Computed properties of ScAu4In (Cmmm)

This crystal was derived from YAu4In (Cmmm) by replacing Y by Sc.

How was it computed?
The geometry is from r2SCAN (our DFT code, 500 eV cutoff) under symmetry constraints. Values from the hybrid HSE06 (our DFT code) follow a separate relaxation.

Computing times, on virtual CPUs of a shared AMD EPYC server
Method | k-points | One run
r2SCAN (our DFT code) | 8×8×7 | 48 s on 1 CPU
r2SCAN+SOC (our DFT code) | 8×8×7 | 54 s on 2 CPUs
HSE06 (our DFT code) | 7×7×6 | 50 s on 4 CPUs
HSE03 (our DFT code) | 7×7×6 | 51 s on 4 CPUs
One run is the wall time to compute the 6-atom cell from scratch, at fixed geometry with those k-points, plus any analysis of its bands, orbitals and charges, which differs between methods.

The plasma energy is the unscreened one, from the bands' slopes on the Fermi surface, which was sampled on a fine grid of its own, and not on the k-mesh. It is not the plasmon's energy, which is shifted by transitions between bands. Among metals that have been measured, Drude fits to optical data mostly come within 10% of such values for simple and noble metals. They are up to about 40% lower for transition metals and their compounds, and lower still for strongly correlated ones. The mean over directions is a root mean square. Spin-orbit coupling can matter with Au: in tests on metals with 5d elements, it lowered the plasma energy by 5% typically and 17% at most. The resistivity is only the part that phonons cause in a perfect, ordered crystal, by the Boltzmann equation with harmonic phonons and no thermal expansion. In tests, half of 74 compounds measured 1.1 to 2 times r2SCAN's value, or 1.2 to 2.1 times PBEsol's, in part from their defects. A quarter measured more, carbides often several times as much, and a few about a third less than was computed. Spin-orbit coupling is left out, and can matter with Au: in tests with Ta, W, Re, Ir and Pt, leaving it out put the resistivity 4 to 36% low. The mean over directions is the inverse of the mean conductivity, and is near a polycrystal's value. HSE06 tends to make a metal's bands too wide and its moments too large, so a GGA is often nearer to measurement.

What does the calculation predict?
Formation energy (eV/atom): r2SCAN gives −0.541, HSE06 gives −0.536
Volume per atom (Å³): r2SCAN gives 18.48, HSE06 gives 18.45
Resistivity from phonons at 300 K (mean over directions), in μΩ cm: r2SCAN gives 15.7
Drude plasma energy (mean over directions), in eV: r2SCAN gives 4.99

It has no band gap in r2SCAN. It has none in HSE06 or HSE03 either. Local-orbital BLYP in the program SIESTA disagrees on the volume per atom, giving 20.16 Å³.

What is known of its stability?
At 0 K, r2SCAN finds no imaginary vibration in a supercell of 48 atoms.

Where are the atoms?
The crystal is orthorhombic (Cmmm). Its primitive cell in POSCAR format:
ScAu4In
1.0
2.5004 -4.4499 0
2.5004 4.4499 0
0 0 4.9815
Sc In Au
1 1 4
Direct
0 0 0
0.5 0.5 0.5
0.6668 0.3332 0
0.3332 0.6668 0
0.8365 0.1635 0.5
0.1635 0.8365 0.5